Relaxed structures: TaIr5

One point defect at a time was put into TaIr5: Ta vacancy; Ir-on-Ta antisite; Ir vacancy (site 2 of 3). The perfect cell has 36 atoms. Its lattice was held, and the atoms relaxed.

TaIr5 (Cmmm), relaxed in r2SCAN+SOC:
{"group": "Cmmm", "cell": {"a": 3.884, "b": 11.649, "c": 3.889}, "sites": [["Ir", "2c", 0, 0.5, 0.5], ["Ir", "4i", 0, 0.3377, 0], ["Ir", "4j", 0, 0.1686, 0.5], ["Ta", "2a", 0, 0, 0]]}

A neutral Ta vacancy in TaIr5 (Cmmm), 36-atom cell, relaxed in r2SCAN:
{"group": "Cmmm", "cell": {"a": 11.64, "b": 11.65, "c": 7.782}, "sites": [["Ir", "4g", 0.1642, 0.5, 0], ["Ir", "4h", 0.1661, 0.5, 0.5], ["Ir", "4l", 0, 0.5, 0.2519], ["Ir", "8n", 0, 0.1644, 0.2457], ["Ir", "8o", 0.1678, 0, 0.245], ["Ir", "8p", 0.1663, 0.1694, 0], ["Ir", "8q", 0.1622, 0.1644, 0.5], ["Ir", "16r", 0.1681, 0.333, 0.2514], ["Ta", "2d", 0, 0, 0.5], ["Ta", "4i", 0, 0.3337, 0], ["Ta", "4j", 0, 0.3274, 0.5]]}

A neutral Ta vacancy in TaIr5 (Cmmm), 36-atom cell, relaxed in PBEsol:
{"group": "Cmmm", "cell": {"a": 11.6, "b": 11.608, "c": 7.744}, "sites": [["Ir", "4g", 0.1648, 0.5, 0], ["Ir", "4h", 0.1667, 0.5, 0.5], ["Ir", "4l", 0, 0.5, 0.2517], ["Ir", "8n", 0, 0.1644, 0.2459], ["Ir", "8o", 0.1676, 0, 0.2452], ["Ir", "8p", 0.1664, 0.1688, 0], ["Ir", "8q", 0.1628, 0.1646, 0.5], ["Ir", "16r", 0.1681, 0.333, 0.2512], ["Ta", "2d", 0, 0, 0.5], ["Ta", "4i", 0, 0.3335, 0], ["Ta", "4j", 0, 0.3279, 0.5]]}

A neutral Ir-on-Ta antisite in TaIr5 (Cmmm), 36-atom cell, relaxed in r2SCAN:
{"group": "Cmmm", "cell": {"a": 11.64, "b": 11.65, "c": 7.782}, "sites": [["Ir", "2a", 0, 0, 0], ["Ir", "4g", 0.1623, 0.5, 0], ["Ir", "4h", 0.1647, 0.5, 0.5], ["Ir", "4l", 0, 0.5, 0.2507], ["Ir", "8n", 0, 0.1649, 0.2465], ["Ir", "8o", 0.1681, 0, 0.2481], ["Ir", "8p", 0.1639, 0.1692, 0], ["Ir", "8q", 0.1607, 0.1657, 0.5], ["Ir", "16r", 0.1682, 0.3334, 0.2508], ["Ta", "2d", 0, 0, 0.5], ["Ta", "4i", 0, 0.3349, 0], ["Ta", "4j", 0, 0.3333, 0.5]]}

A neutral Ir-on-Ta antisite in TaIr5 (Cmmm), 36-atom cell, relaxed in PBEsol:
{"group": "Cmmm", "cell": {"a": 11.6, "b": 11.608, "c": 7.744}, "sites": [["Ir", "2a", 0, 0, 0], ["Ir", "4g", 0.1629, 0.5, 0], ["Ir", "4h", 0.1653, 0.5, 0.5], ["Ir", "4l", 0, 0.5, 0.2507], ["Ir", "8n", 0, 0.1653, 0.2469], ["Ir", "8o", 0.168, 0, 0.2481], ["Ir", "8p", 0.1642, 0.1687, 0], ["Ir", "8q", 0.1614, 0.1657, 0.5], ["Ir", "16r", 0.1681, 0.3334, 0.2508], ["Ta", "2d", 0, 0, 0.5], ["Ta", "4i", 0, 0.3347, 0], ["Ta", "4j", 0, 0.3333, 0.5]]}

A neutral Ir vacancy (site 2 of 3) in TaIr5 (Cmmm), 36-atom cell, relaxed in r2SCAN:
{"group": "Amm2", "cell": {"a": 7.782, "b": 11.65, "c": 11.64}, "sites": [["Ir", "2a", 0, 0, 0.9933], ["Ir", "2b", 0.5, 0, 0.6726], ["Ir", "2b", 0.5, 0, 0.9959], ["Ir", "4c", 0.2495, 0, 0.5027], ["Ir", "4c", 0.2496, 0, 0.8312], ["Ir", "4c", 0.2523, 0, 0.1643], ["Ir", "4d", 0, 0.1682, 0.4967], ["Ir", "4d", 0, 0.1687, 0.171], ["Ir", "4e", 0.5, 0.1675, 0.1717], ["Ir", "4e", 0.5, 0.1684, 0.4964], ["Ir", "8f", 0.2493, 0.1667, 0.3335], ["Ir", "8f", 0.2498, 0.1664, 0.0018], ["Ir", "8f", 0.2509, 0.1661, 0.6634], ["Ta", "2a", 0, 0, 0.3359], ["Ta", "2b", 0.5, 0, 0.3389], ["Ta", "4d", 0, 0.1646, 0.8315], ["Ta", "4e", 0.5, 0.1665, 0.8334]]}

A neutral Ir vacancy (site 2 of 3) in TaIr5 (Cmmm), 36-atom cell, relaxed in PBEsol:
{"group": "Amm2", "cell": {"a": 7.744, "b": 11.608, "c": 11.6}, "sites": [["Ir", "2a", 0, 0, 0.9942], ["Ir", "2b", 0.5, 0, 0.6717], ["Ir", "2b", 0.5, 0, 0.9966], ["Ir", "4c", 0.2493, 0, 0.5027], ["Ir", "4c", 0.2501, 0, 0.8314], ["Ir", "4c", 0.2521, 0, 0.1646], ["Ir", "4d", 0, 0.1682, 0.4971], ["Ir", "4d", 0, 0.1685, 0.1704], ["Ir", "4e", 0.5, 0.1674, 0.1711], ["Ir", "4e", 0.5, 0.1681, 0.497], ["Ir", "8f", 0.2493, 0.1668, 0.3335], ["Ir", "8f", 0.2499, 0.1664, 0.0017], ["Ir", "8f", 0.2507, 0.166, 0.6635], ["Ta", "2a", 0, 0, 0.3358], ["Ta", "2b", 0.5, 0, 0.3385], ["Ta", "4d", 0, 0.1644, 0.8313], ["Ta", "4e", 0.5, 0.1665, 0.8334]]}

A neutral Ir vacancy (site 2 of 3) in TaIr5 (Cmmm), 36-atom cell, relaxed in r2SCAN+SOC:
{"group": "Amm2", "cell": {"a": 7.778, "b": 11.651, "c": 11.649}, "sites": [["Ir", "2a", 0, 0, 0.9934], ["Ir", "2b", 0.5, 0, 0.6721], ["Ir", "2b", 0.5, 0, 0.9962], ["Ir", "4c", 0.2497, 0, 0.8311], ["Ir", "4c", 0.2497, 0, 0.5027], ["Ir", "4c", 0.252, 0, 0.1646], ["Ir", "4d", 0, 0.168, 0.4969], ["Ir", "4d", 0, 0.1686, 0.1708], ["Ir", "4e", 0.5, 0.1673, 0.1716], ["Ir", "4e", 0.5, 0.168, 0.4966], ["Ir", "8f", 0.2494, 0.1669, 0.3335], ["Ir", "8f", 0.2498, 0.1664, 0.0016], ["Ir", "8f", 0.2509, 0.1661, 0.6636], ["Ta", "2a", 0, 0, 0.3361], ["Ta", "2b", 0.5, 0, 0.3385], ["Ta", "4d", 0, 0.1645, 0.8313], ["Ta", "4e", 0.5, 0.1666, 0.8335]]}
